Relaxed structures: Nb6CuAsP

Biaxial strain was applied to Nb6CuAsP in the (0001) plane. Positive strain is tensile. The atoms and the rest of the lattice relaxed, so that the only stress is the imposed one.

Nb6CuAsP (P-6), relaxed in r2SCAN:
{"group": "P-6", "cell": {"a": 6.998, "c": 3.498}, "sites": [["As", "1b", 0, 0, 0.5], ["Cu", "1e", "2/3", "1/3", 0], ["Nb", "3j", 0.0975, 0.3676, 0], ["Nb", "3k", 0.4114, 0.339, 0.5], ["P", "1d", "1/3", "2/3", 0.5]]}

Nb6CuAsP (P-6), relaxed in r2SCAN+SOC:
{"group": "P-6", "cell": {"a": 6.998, "c": 3.499}, "sites": [["As", "1b", 0, 0, 0.5], ["Cu", "1e", "2/3", "1/3", 0], ["Nb", "3j", 0.0975, 0.3676, 0], ["Nb", "3k", 0.4114, 0.3389, 0.5], ["P", "1d", "1/3", "2/3", 0.5]]}

Nb6CuAsP (P-6), -1.2% biaxial strain in the (0001) plane, relaxed in r2SCAN:
{"group": "P-6", "cell": {"a": 6.914, "c": 3.545}, "sites": [["As", "1b", 0, 0, 0.5], ["Cu", "1e", "2/3", "1/3", 0], ["Nb", "3j", 0.0968, 0.3635, 0], ["Nb", "3k", 0.4139, 0.3392, 0.5], ["P", "1d", "1/3", "2/3", 0.5]]}

Nb6CuAsP (P-6), -1.2% biaxial strain in the (0001) plane, relaxed in PBEsol:
{"group": "P-6", "cell": {"a": 6.864, "c": 3.514}, "sites": [["As", "1b", 0, 0, 0.5], ["Cu", "1e", "2/3", "1/3", 0], ["Nb", "3j", 0.0954, 0.3628, 0], ["Nb", "3k", 0.4133, 0.3384, 0.5], ["P", "1d", "1/3", "2/3", 0.5]]}

Nb6CuAsP (P-6), -1.2% biaxial strain in the (0001) plane, relaxed in r2SCAN+SOC:
{"group": "P-6", "cell": {"a": 6.914, "c": 3.546}, "sites": [["As", "1b", 0, 0, 0.5], ["Cu", "1e", "2/3", "1/3", 0], ["Nb", "3j", 0.0967, 0.3635, 0], ["Nb", "3k", 0.4139, 0.3391, 0.5], ["P", "1d", "1/3", "2/3", 0.5]]}

Nb6CuAsP (P-6), -1.2% biaxial strain in the (0001) plane, relaxed in HSE06:
{"group": "P-6", "cell": {"a": 6.91, "c": 3.515}, "sites": [["As", "1b", 0, 0, 0.5], ["Cu", "1e", "2/3", "1/3", 0], ["Nb", "3j", 0.0992, 0.3647, 0], ["Nb", "3k", 0.4133, 0.3406, 0.5], ["P", "1d", "1/3", "2/3", 0.5]]}

Nb6CuAsP (P-6), +1.2% biaxial strain in the (0001) plane, relaxed in r2SCAN:
{"group": "P-6", "cell": {"a": 7.082, "c": 3.454}, "sites": [["As", "1b", 0, 0, 0.5], ["Cu", "1e", "2/3", "1/3", 0], ["Nb", "3j", 0.0978, 0.3715, 0], ["Nb", "3k", 0.409, 0.3392, 0.5], ["P", "1d", "1/3", "2/3", 0.5]]}

Nb6CuAsP (P-6), +1.2% biaxial strain in the (0001) plane, relaxed in PBEsol:
{"group": "P-6", "cell": {"a": 7.031, "c": 3.423}, "sites": [["As", "1b", 0, 0, 0.5], ["Cu", "1e", "2/3", "1/3", 0], ["Nb", "3j", 0.0955, 0.3708, 0], ["Nb", "3k", 0.4083, 0.3381, 0.5], ["P", "1d", "1/3", "2/3", 0.5]]}

Nb6CuAsP (P-6), +1.2% biaxial strain in the (0001) plane, relaxed in r2SCAN+SOC:
{"group": "P-6", "cell": {"a": 7.082, "c": 3.454}, "sites": [["As", "1b", 0, 0, 0.5], ["Cu", "1e", "2/3", "1/3", 0], ["Nb", "3j", 0.0977, 0.3714, 0], ["Nb", "3k", 0.409, 0.3391, 0.5], ["P", "1d", "1/3", "2/3", 0.5]]}

Nb6CuAsP (P-6), +1.2% biaxial strain in the (0001) plane, relaxed in HSE06:
{"group": "P-6", "cell": {"a": 7.078, "c": 3.425}, "sites": [["As", "1b", 0, 0, 0.5], ["Cu", "1e", "2/3", "1/3", 0], ["Nb", "3j", 0.1003, 0.3728, 0], ["Nb", "3k", 0.4081, 0.3413, 0.5], ["P", "1d", "1/3", "2/3", 0.5]]}

Nb6CuAsP (P-6), +2.4% biaxial strain in the (0001) plane, relaxed in r2SCAN:
{"group": "P-6", "cell": {"a": 7.166, "c": 3.414}, "sites": [["As", "1b", 0, 0, 0.5], ["Cu", "1e", "2/3", "1/3", 0], ["Nb", "3j", 0.0978, 0.3745, 0], ["Nb", "3k", 0.407, 0.3395, 0.5], ["P", "1d", "1/3", "2/3", 0.5]]}

Nb6CuAsP (P-6), +2.4% biaxial strain in the (0001) plane, relaxed in PBEsol:
{"group": "P-6", "cell": {"a": 7.115, "c": 3.381}, "sites": [["As", "1b", 0, 0, 0.5], ["Cu", "1e", "2/3", "1/3", 0], ["Nb", "3j", 0.0952, 0.3744, 0], ["Nb", "3k", 0.4061, 0.3383, 0.5], ["P", "1d", "1/3", "2/3", 0.5]]}

Nb6CuAsP (P-6), +2.4% biaxial strain in the (0001) plane, relaxed in r2SCAN+SOC:
{"group": "P-6", "cell": {"a": 7.166, "c": 3.415}, "sites": [["As", "1b", 0, 0, 0.5], ["Cu", "1e", "2/3", "1/3", 0], ["Nb", "3j", 0.0977, 0.3745, 0], ["Nb", "3k", 0.407, 0.3394, 0.5], ["P", "1d", "1/3", "2/3", 0.5]]}

Nb6CuAsP (P-6), +2.4% biaxial strain in the (0001) plane, relaxed in HSE06:
{"group": "P-6", "cell": {"a": 7.162, "c": 3.39}, "sites": [["As", "1b", 0, 0, 0.5], ["Cu", "1e", "2/3", "1/3", 0], ["Nb", "3j", 0.1003, 0.3756, 0], ["Nb", "3k", 0.4056, 0.3414, 0.5], ["P", "1d", "1/3", "2/3", 0.5]]}

Nb6CuAsP (P-6), +2.4% biaxial strain in the (0001) plane, other dimensions held, relaxed in r2SCAN:
{"group": "P-6", "cell": {"a": 7.166, "c": 3.498}, "sites": [["As", "1b", 0, 0, 0.5], ["Cu", "1e", "2/3", "1/3", 0], ["Nb", "3j", 0.0995, 0.3751, 0], ["Nb", "3k", 0.4092, 0.3407, 0.5], ["P", "1d", "1/3", "2/3", 0.5]]}

Nb6CuAsP (P-6), +2.4% biaxial strain in the (0001) plane, other dimensions held, relaxed in PBEsol:
{"group": "P-6", "cell": {"a": 7.115, "c": 3.467}, "sites": [["As", "1b", 0, 0, 0.5], ["Cu", "1e", "2/3", "1/3", 0], ["Nb", "3j", 0.0971, 0.3749, 0], ["Nb", "3k", 0.4084, 0.3395, 0.5], ["P", "1d", "1/3", "2/3", 0.5]]}

Nb6CuAsP (P-6), +2.4% biaxial strain in the (0001) plane, other dimensions held, relaxed in r2SCAN+SOC:
{"group": "P-6", "cell": {"a": 7.166, "c": 3.499}, "sites": [["As", "1b", 0, 0, 0.5], ["Cu", "1e", "2/3", "1/3", 0], ["Nb", "3j", 0.0994, 0.3751, 0], ["Nb", "3k", 0.4092, 0.3406, 0.5], ["P", "1d", "1/3", "2/3", 0.5]]}

Nb6CuAsP (P-6), +2.4% biaxial strain in the (0001) plane, other dimensions held, relaxed in HSE06:
{"group": "P-6", "cell": {"a": 7.162, "c": 3.466}, "sites": [["As", "1b", 0, 0, 0.5], ["Cu", "1e", "2/3", "1/3", 0], ["Nb", "3j", 0.1021, 0.3762, 0], ["Nb", "3k", 0.4078, 0.3428, 0.5], ["P", "1d", "1/3", "2/3", 0.5]]}
